Computed properties of WTiC2 (P31m)

The starting structure is that of TaN (P-62m), with Ta replaced by equal parts of Ti and W and N replaced by C in one ordered arrangement.

Method
r2SCAN: meta-GGA DFT (our DFT code), gave the structure
HSE06: hybrid DFT (our DFT code), relaxed for itself
PBEsol: plane-wave DFT (our DFT code), relaxed for itself

Computing times, on virtual CPUs of a shared AMD EPYC server
Method | k-points | One run
r2SCAN (our DFT code) | 7×7×6 | 48 s on 1 CPU
PBEsol (our DFT code) | 7×7×6 | 34 s on 1 CPU
MS0 (VASP) | 7×7×6 | not given
r2SCAN+SOC (our DFT code) | 7×7×6 | 2.4 min on 1 CPU
HSE06 (our DFT code) | 7×7×6 | 91 s on 6 CPUs
One run is the wall time to compute the 12-atom cell from scratch, at fixed geometry with those k-points, plus any analysis of its bands, orbitals and charges, which differs between methods.

The formation energy's elemental references include diamond-cubic C. HSE06 tends to make a metal's bands too wide and its moments too large, so a GGA is often nearer to measurement. The density of states is a broadened average over interpolated bands, and can be 20% or more from the value at the Fermi level itself.

Structure
The crystal is trigonal (P31m). Its primitive cell in POSCAR format:
WTiC2
1.0
5.1947 0 0
-2.5974 4.4988 0
0 0 5.7774
C Ti W
6 3 3
Direct
0.4131 0 0.999
0.5869 0.5869 0.999
0 0.4131 0.999
0.3854 0 0.504
0.6146 0.6146 0.504
0 0.3854 0.504
0 0 0.9773
0.3333 0.6667 0.2463
0.6667 0.3333 0.2463
0 0 0.519
0.3333 0.6667 0.751
0.6667 0.3333 0.751

Properties
Property | r2SCAN | HSE06 | PBEsol
Formation energy (eV/atom) | −0.068 | 0.007 | −0.014
Volume per atom (Å³) | 11.25 | 11.09 | 11.01
Bulk modulus (GPa) | n/a | 262 | 255
Density of states within 0.4 eV of E_F (states/eV per atom) | 0.41 | 0.29 | 0.46
Shear modulus (GPa) | n/a | 97 | 84
Debye temperature from elasticity (K) | n/a | 476 | 444

It has no band gap in r2SCAN, and the states at the Fermi level are mainly Ti d and W d. It has none in HSE06 either. MS0 in the program VASP disagrees on the formation energy, giving 0.136 eV/atom.

Stability
At 0 K, PBEsol finds an imaginary vibration in a supercell of 96 atoms, which may only come from too few k-points, though PBEsol in the program GPAW finds no imaginary vibration at the zone centre.